CsSrAlI6 (P312)

CsSrAlI6 was modelled from CsSrInCl6 (P312) by replacing Cl by I, then replacing In by Al.

Method
The geometry is from r2SCAN (our DFT code, 500 eV cutoff) under symmetry constraints. Single-point runs followed with the hybrid HSE06 (our DFT code). Values from PBEsol (our DFT code) and the machine-learned potential PET-OMAD-S follow a separate relaxation.

Computing times, on virtual CPUs of a shared AMD EPYC server
Method | k-points | One run
r2SCAN (our DFT code) | 4×4×3 | 87 s on 1 CPU
PBEsol (our DFT code) | 4×4×3 | 37 s on 1 CPU
TASK (VASP) | 4×4×3 | not given
rSCAN (GPAW) | 4×4×3 | not given
M05 (VASP) | 2×2×2 | not given
HSE06 (our DFT code) | 2×2×2 | 59 s on 1 CPU
PET-OMAD-S | n/a | under 1 s on 1 CPU
One run is the wall time to compute the 9-atom cell from scratch, at fixed geometry with those k-points, plus any analysis of its bands, orbitals and charges, which differs between methods.

Spin-orbit coupling is left out of the properties listed below, though the crystal holds I. The formation energy's elemental references include the I2 molecule.

Structure
{"space_group": "P312 (No. 149)", "abc_angstrom": [7.96, 7.96, 8.381], "angles": [90, 90, 120], "sites": [["I", "6l", 0.659, 0.0462, 0.3038], ["Sr", "1d", 0.3333, 0.6667, 0.5], ["Al", "1f", 0.6667, 0.3333, 0.5], ["Cs", "1a", 0, 0, 0]]}

Cs has 6 I at 3.87 Å; Sr has 6 I at 3.27 Å; Al has 6 I at 2.79 Å.

Properties
Property | Method and value
Band gap (eV) | r2SCAN gives 2.87, HSE06 gives 3.35, PBEsol gives 2.46
Formation energy (eV/atom) | r2SCAN gives −1.493, PBEsol gives −1.367, PET-OMAD-S gives −1.318
Volume per atom (Å³) | r2SCAN gives 51.10, PBEsol gives 48.98, PET-OMAD-S gives 48.64
Bulk modulus (GPa) | PBEsol gives 9
Harmonic-mean electron mass (m_e) | r2SCAN gives 0.764, PBEsol gives 0.641
Mean electronic permittivity | r2SCAN gives 3.04, PBEsol gives 3.33

In r2SCAN the gap is indirect; the valence edge is mainly I p; the conduction edge is mainly Al s and I p. M05 typically makes a semiconductor's gap 0.8 eV too wide. The hybrid M05 in the program VASP disagrees on the band gap, giving 4.25 eV.

Stability
At 0 K, r2SCAN finds a vibration that is very soft or unstable.